Relaxed structures: Y4MgZnSe8

Hydrostatic pressure was applied to Y4MgZnSe8. The atoms and the lattice relaxed at each pressure.

Y4MgZnSe8 (F-43m), at 0.5 GPa, relaxed in PBE (VASP):
{"group": "F-43m", "cell": {"a": 11.57}, "sites": [["Mg", "4d", 0.25, 0.25, 0.75], ["Se", "16e", 0.1207, 0.1207, 0.6207], ["Se", "16e", 0.1266, 0.1266, 0.1266], ["Y", "16e", 0.125, 0.125, 0.375], ["Zn", "4a", 0, 0, 0]]}

Y4MgZnSe8 (F-43m), at 1 GPa, relaxed in PBE (VASP):
{"group": "F-43m", "cell": {"a": 11.536}, "sites": [["Mg", "4d", 0.25, 0.25, 0.75], ["Se", "16e", 0.1208, 0.1208, 0.6208], ["Se", "16e", 0.1265, 0.1265, 0.1265], ["Y", "16e", 0.1251, 0.1251, 0.3749], ["Zn", "4a", 0, 0, 0]]}

Y4MgZnSe8 (F-43m), at 2 GPa, relaxed in PBE (VASP):
{"group": "F-43m", "cell": {"a": 11.472}, "sites": [["Mg", "4d", 0.25, 0.25, 0.75], ["Se", "16e", 0.1211, 0.1211, 0.6211], ["Se", "16e", 0.1262, 0.1262, 0.1262], ["Y", "16e", 0.1251, 0.1251, 0.3749], ["Zn", "4a", 0, 0, 0]]}
